Relaxed structures: BaCu2Se2

Biaxial strain was applied to BaCu2Se2 in the (001) plane. Positive strain is tensile. The atoms and the rest of the lattice relaxed, so that the only stress is the imposed one.

BaCu2Se2 (Pnma), relaxed in r2SCAN (VASP):
{"group": "Pnma", "cell": {"a": 9.588, "b": 4.196, "c": 10.786}, "sites": [["Ba", "4c", 0.2414, 0.25, 0.8225], ["Cu", "4c", 0.0555, 0.25, 0.111], ["Cu", "4c", 0.0778, 0.25, 0.5432], ["Se", "4c", 0.0209, 0.75, 0.6694], ["Se", "4c", 0.1595, 0.75, 0.0389]]}

BaCu2Se2 (Pnma), relaxed in PBEsol (GPAW):
{"group": "Pnma", "cell": {"a": 9.442, "b": 4.162, "c": 10.684}, "sites": [["Ba", "4c", 0.2434, 0.25, 0.8236], ["Cu", "4c", 0.054, 0.25, 0.113], ["Cu", "4c", 0.0789, 0.25, 0.5428], ["Se", "4c", 0.0253, 0.75, 0.6688], ["Se", "4c", 0.1579, 0.75, 0.0391]]}

BaCu2Se2 (Pnma), -1.2% biaxial strain in the (001) plane, relaxed in r2SCAN (VASP):
{"group": "Pnma", "cell": {"a": 9.472, "b": 4.146, "c": 10.876}, "sites": [["Ba", "4c", 0.2396, 0.25, 0.8216], ["Cu", "4c", 0.0553, 0.25, 0.1118], ["Cu", "4c", 0.077, 0.25, 0.5432], ["Se", "4c", 0.0194, 0.75, 0.6696], ["Se", "4c", 0.1598, 0.75, 0.039]]}

BaCu2Se2 (Pnma), -1.2% biaxial strain in the (001) plane, relaxed in PBEsol (GPAW):
{"group": "Pnma", "cell": {"a": 9.328, "b": 4.113, "c": 10.779}, "sites": [["Ba", "4c", 0.2414, 0.25, 0.8225], ["Cu", "4c", 0.0545, 0.25, 0.1144], ["Cu", "4c", 0.0779, 0.25, 0.5425], ["Se", "4c", 0.024, 0.75, 0.669], ["Se", "4c", 0.1581, 0.75, 0.0388]]}

BaCu2Se2 (Pnma), +1.2% biaxial strain in the (001) plane, relaxed in r2SCAN (VASP):
{"group": "Pnma", "cell": {"a": 9.703, "b": 4.247, "c": 10.699}, "sites": [["Ba", "4c", 0.2434, 0.25, 0.8238], ["Cu", "4c", 0.0554, 0.25, 0.1105], ["Cu", "4c", 0.0788, 0.25, 0.5434], ["Se", "4c", 0.0223, 0.75, 0.6689], ["Se", "4c", 0.1588, 0.75, 0.039]]}

BaCu2Se2 (Pnma), +1.2% biaxial strain in the (001) plane, relaxed in PBEsol (GPAW):
{"group": "Pnma", "cell": {"a": 9.555, "b": 4.213, "c": 10.59}, "sites": [["Ba", "4c", 0.2452, 0.25, 0.8251], ["Cu", "4c", 0.0533, 0.25, 0.112], ["Cu", "4c", 0.0801, 0.25, 0.5433], ["Se", "4c", 0.0266, 0.75, 0.6683], ["Se", "4c", 0.1573, 0.75, 0.0396]]}

BaCu2Se2 (Pnma), +2.4% biaxial strain in the (001) plane, relaxed in r2SCAN (VASP):
{"group": "Pnma", "cell": {"a": 9.818, "b": 4.297, "c": 10.602}, "sites": [["Ba", "4c", 0.2462, 0.25, 0.8256], ["Cu", "4c", 0.0528, 0.25, 0.1097], ["Cu", "4c", 0.0814, 0.25, 0.544], ["Se", "4c", 0.0242, 0.75, 0.6679], ["Se", "4c", 0.1577, 0.75, 0.0395]]}

BaCu2Se2 (Pnma), +2.4% biaxial strain in the (001) plane, relaxed in PBEsol (GPAW):
{"group": "Pnma", "cell": {"a": 9.668, "b": 4.263, "c": 10.497}, "sites": [["Ba", "4c", 0.2474, 0.25, 0.8268], ["Cu", "4c", 0.0523, 0.25, 0.1111], ["Cu", "4c", 0.0816, 0.25, 0.5439], ["Se", "4c", 0.028, 0.75, 0.6677], ["Se", "4c", 0.1567, 0.75, 0.0399]]}

BaCu2Se2 (Pnma), +2.4% biaxial strain in the (001) plane, other dimensions held, relaxed in r2SCAN (VASP):
{"group": "Pnma", "cell": {"a": 9.818, "b": 4.297, "c": 10.786}, "sites": [["Ba", "4c", 0.2434, 0.25, 0.824], ["Cu", "4c", 0.0547, 0.25, 0.1103], ["Cu", "4c", 0.0803, 0.25, 0.5435], ["Se", "4c", 0.021, 0.75, 0.6681], ["Se", "4c", 0.1582, 0.75, 0.0393]]}

BaCu2Se2 (Pnma), +2.4% biaxial strain in the (001) plane, other dimensions held, relaxed in PBEsol (GPAW):
{"group": "Pnma", "cell": {"a": 9.668, "b": 4.263, "c": 10.684}, "sites": [["Ba", "4c", 0.2449, 0.25, 0.8251], ["Cu", "4c", 0.0532, 0.25, 0.1114], ["Cu", "4c", 0.0805, 0.25, 0.5432], ["Se", "4c", 0.0248, 0.75, 0.6678], ["Se", "4c", 0.1571, 0.75, 0.0397]]}
